Relaxed structures: TiSnPtS6

Biaxial strain was applied to TiSnPtS6 in the (0001) plane. Positive strain is tensile. The atoms and the rest of the lattice relaxed, so that the only stress is the imposed one.

TiSnPtS6 (P3m1), -1.6% biaxial strain in the (0001) plane, relaxed in r2SCAN+rVV10 (VASP):
{"group": "P3m1", "cell": {"a": 3.49, "c": 17.213}, "sites": [["Pt", "1a", 0, 0, 0.9942], ["S", "1b", "1/3", "2/3", 0.0677], ["S", "1b", "1/3", "2/3", 0.4198], ["S", "1b", "1/3", "2/3", 0.7543], ["S", "1c", "2/3", "1/3", 0.2427], ["S", "1c", "2/3", "1/3", 0.5945], ["S", "1c", "2/3", "1/3", 0.9209], ["Sn", "1a", 0, 0, 0.3313], ["Ti", "1a", 0, 0, 0.6745]]}

TiSnPtS6 (P3m1), -1.6% biaxial strain in the (0001) plane, relaxed in rev-vdW-DF2 (Quantum ESPRESSO):
{"group": "P3m1", "cell": {"a": 3.507, "c": 16.972}, "sites": [["Pt", "1a", 0, 0, 0.9936], ["S", "1b", "1/3", "2/3", 0.0684], ["S", "1b", "1/3", "2/3", 0.4223], ["S", "1b", "1/3", "2/3", 0.7566], ["S", "1c", "2/3", "1/3", 0.2394], ["S", "1c", "2/3", "1/3", 0.5943], ["S", "1c", "2/3", "1/3", 0.919], ["Sn", "1a", 0, 0, 0.331], ["Ti", "1a", 0, 0, 0.6755]]}

TiSnPtS6 (P3m1), -0.8% biaxial strain in the (0001) plane, relaxed in r2SCAN+rVV10 (VASP):
{"group": "P3m1", "cell": {"a": 3.518, "c": 17.085}, "sites": [["Pt", "1a", 0, 0, 0.9944], ["S", "1b", "1/3", "2/3", 0.0674], ["S", "1b", "1/3", "2/3", 0.4193], ["S", "1b", "1/3", "2/3", 0.7547], ["S", "1c", "2/3", "1/3", 0.2421], ["S", "1c", "2/3", "1/3", 0.595], ["S", "1c", "2/3", "1/3", 0.9215], ["Sn", "1a", 0, 0, 0.3308], ["Ti", "1a", 0, 0, 0.6749]]}

TiSnPtS6 (P3m1), -0.8% biaxial strain in the (0001) plane, relaxed in rev-vdW-DF2 (Quantum ESPRESSO):
{"group": "P3m1", "cell": {"a": 3.536, "c": 16.837}, "sites": [["Pt", "1a", 0, 0, 0.9939], ["S", "1b", "1/3", "2/3", 0.0683], ["S", "1b", "1/3", "2/3", 0.4219], ["S", "1b", "1/3", "2/3", 0.7569], ["S", "1c", "2/3", "1/3", 0.2387], ["S", "1c", "2/3", "1/3", 0.5947], ["S", "1c", "2/3", "1/3", 0.9196], ["Sn", "1a", 0, 0, 0.3304], ["Ti", "1a", 0, 0, 0.6758]]}

TiSnPtS6 (P3m1), +0.8% biaxial strain in the (0001) plane, relaxed in r2SCAN+rVV10 (VASP):
{"group": "P3m1", "cell": {"a": 3.575, "c": 16.828}, "sites": [["Pt", "1a", 0, 0, 0.9948], ["S", "1b", "1/3", "2/3", 0.067], ["S", "1b", "1/3", "2/3", 0.4186], ["S", "1b", "1/3", "2/3", 0.755], ["S", "1c", "2/3", "1/3", 0.241], ["S", "1c", "2/3", "1/3", 0.5958], ["S", "1c", "2/3", "1/3", 0.9226], ["Sn", "1a", 0, 0, 0.3299], ["Ti", "1a", 0, 0, 0.6754]]}

TiSnPtS6 (P3m1), +0.8% biaxial strain in the (0001) plane, relaxed in rev-vdW-DF2 (Quantum ESPRESSO):
{"group": "P3m1", "cell": {"a": 3.593, "c": 16.562}, "sites": [["Pt", "1a", 0, 0, 0.9945], ["S", "1b", "1/3", "2/3", 0.0681], ["S", "1b", "1/3", "2/3", 0.421], ["S", "1b", "1/3", "2/3", 0.7575], ["S", "1c", "2/3", "1/3", 0.237], ["S", "1c", "2/3", "1/3", 0.5955], ["S", "1c", "2/3", "1/3", 0.9209], ["Sn", "1a", 0, 0, 0.3291], ["Ti", "1a", 0, 0, 0.6764]]}

TiSnPtS6 (P3m1), +1.6% biaxial strain in the (0001) plane, relaxed in r2SCAN+rVV10 (VASP):
{"group": "P3m1", "cell": {"a": 3.603, "c": 16.693}, "sites": [["Pt", "1a", 0, 0, 0.995], ["S", "1b", "1/3", "2/3", 0.0669], ["S", "1b", "1/3", "2/3", 0.4182], ["S", "1b", "1/3", "2/3", 0.7553], ["S", "1c", "2/3", "1/3", 0.2403], ["S", "1c", "2/3", "1/3", 0.5962], ["S", "1c", "2/3", "1/3", 0.9231], ["Sn", "1a", 0, 0, 0.3293], ["Ti", "1a", 0, 0, 0.6757]]}

TiSnPtS6 (P3m1), +1.6% biaxial strain in the (0001) plane, relaxed in rev-vdW-DF2 (Quantum ESPRESSO):
{"group": "P3m1", "cell": {"a": 3.621, "c": 16.417}, "sites": [["Pt", "1a", 0, 0, 0.995], ["S", "1b", "1/3", "2/3", 0.0683], ["S", "1b", "1/3", "2/3", 0.4205], ["S", "1b", "1/3", "2/3", 0.7577], ["S", "1c", "2/3", "1/3", 0.2361], ["S", "1c", "2/3", "1/3", 0.5959], ["S", "1c", "2/3", "1/3", 0.9216], ["Sn", "1a", 0, 0, 0.3284], ["Ti", "1a", 0, 0, 0.6766]]}

TiSnPtS6 (P3m1), +1.6% biaxial strain in the (0001) plane, other dimensions held, relaxed in r2SCAN+rVV10 (VASP):
{"group": "P3m1", "cell": {"a": 3.603, "c": 16.967}, "sites": [["Pt", "1a", 0, 0, 0.9946], ["S", "1b", "1/3", "2/3", 0.0655], ["S", "1b", "1/3", "2/3", 0.4172], ["S", "1b", "1/3", "2/3", 0.7543], ["S", "1c", "2/3", "1/3", 0.2419], ["S", "1c", "2/3", "1/3", 0.5975], ["S", "1c", "2/3", "1/3", 0.9237], ["Sn", "1a", 0, 0, 0.3296], ["Ti", "1a", 0, 0, 0.6758]]}

TiSnPtS6 (P3m1), +1.6% biaxial strain in the (0001) plane, other dimensions held, relaxed in rev-vdW-DF2 (Quantum ESPRESSO):
{"group": "P3m1", "cell": {"a": 3.621, "c": 16.694}, "sites": [["Pt", "1a", 0, 0, 0.9945], ["S", "1b", "1/3", "2/3", 0.0668], ["S", "1b", "1/3", "2/3", 0.4195], ["S", "1b", "1/3", "2/3", 0.7565], ["S", "1c", "2/3", "1/3", 0.2379], ["S", "1c", "2/3", "1/3", 0.5971], ["S", "1c", "2/3", "1/3", 0.9223], ["Sn", "1a", 0, 0, 0.3288], ["Ti", "1a", 0, 0, 0.6767]]}
